Relaxed structures: La3Ti2N3O4

In La3Ti2N3O4, every Ti atom was replaced by Si, Ge, Mo or Ta. Each began in the structure of La3Ti2N3O4, and the atoms and the lattice relaxed within its symmetry.

La3Ti2N3O4 (I-4m2), unstable to distortion according to a learned potential, relaxed in r2SCAN:
{"group": "I-4m2", "cell": {"a": 3.929, "c": 20.712}, "sites": [["La", "2b", 0, 0, 0.5], ["La", "4e", 0, 0, 0.318], ["N", "2a", 0, 0, 0], ["N", "4f", 0, 0.5, 0.5995], ["O", "4e", 0, 0, 0.2043], ["O", "4f", 0, 0.5, 0.1042], ["Ti", "4e", 0, 0, 0.0928]]}

La3Ge2N3O4 (I-4m2), relaxed in r2SCAN:
{"group": "I-4m2", "cell": {"a": 3.807, "c": 21.055}, "sites": [["Ge", "4e", 0, 0, 0.0888], ["La", "2b", 0, 0, 0.5], ["La", "4e", 0, 0, 0.3183], ["N", "2a", 0, 0, 0], ["N", "4f", 0, 0.5, 0.5988], ["O", "4e", 0, 0, 0.2031], ["O", "4f", 0, 0.5, 0.1012]]}

La3Ge2N3O4 (I-4m2), relaxed in PBEsol:
{"group": "I-4m2", "cell": {"a": 3.807, "c": 20.738}, "sites": [["Ge", "4e", 0, 0, 0.4097], ["La", "2a", 0, 0, 0], ["La", "4e", 0, 0, 0.1817], ["N", "2b", 0, 0, 0.5], ["N", "4f", 0, 0.5, 0.0991], ["O", "4e", 0, 0, 0.2974], ["O", "4f", 0, 0.5, 0.6024]]}

La3Mo2N3O4 (I-4m2), unstable to distortion according to a learned potential, relaxed in PBEsol:
{"group": "I-4m2", "cell": {"a": 3.973, "c": 20.237}, "sites": [["La", "2a", 0, 0, 0], ["La", "4e", 0, 0, 0.1815], ["Mo", "4e", 0, 0, 0.4063], ["N", "2b", 0, 0, 0.5], ["N", "4f", 0, 0.5, 0.1004], ["O", "4e", 0, 0, 0.2956], ["O", "4f", 0, 0.5, 0.6007]]}

La3Ta2N3O4 (I-4m2), unstable to distortion according to a learned potential, relaxed in PBEsol:
{"group": "I-4m2", "cell": {"a": 4.024, "c": 20.577}, "sites": [["La", "2a", 0, 0, 0], ["La", "4e", 0, 0, 0.1833], ["N", "2b", 0, 0, 0.5], ["N", "4f", 0, 0.5, 0.1025], ["O", "4e", 0, 0, 0.2951], ["O", "4f", 0, 0.5, 0.6038], ["Ta", "4e", 0, 0, 0.4036]]}

La3Si2N3O4 (I-4m2), held on the lattice of La3Ti2N3O4, relaxed in r2SCAN:
{"group": "I-4m2", "cell": {"a": 3.929, "c": 20.716}, "sites": [["La", "2b", 0, 0, 0.5], ["La", "4e", 0, 0, 0.3219], ["N", "2a", 0, 0, 0], ["N", "4f", 0, 0.5, 0.5957], ["O", "4e", 0, 0, 0.197], ["O", "4f", 0, 0.5, 0.0971], ["Si", "4e", 0, 0, 0.0857]]}

La3Si2N3O4 (I-4m2), held on the lattice of La3Ti2N3O4, relaxed in PBEsol:
{"group": "I-4m2", "cell": {"a": 3.904, "c": 20.532}, "sites": [["La", "2b", 0, 0, 0.5], ["La", "4e", 0, 0, 0.3224], ["N", "2a", 0, 0, 0], ["N", "4f", 0, 0.5, 0.5962], ["O", "4e", 0, 0, 0.1949], ["O", "4f", 0, 0.5, 0.0982], ["Si", "4e", 0, 0, 0.0875]]}
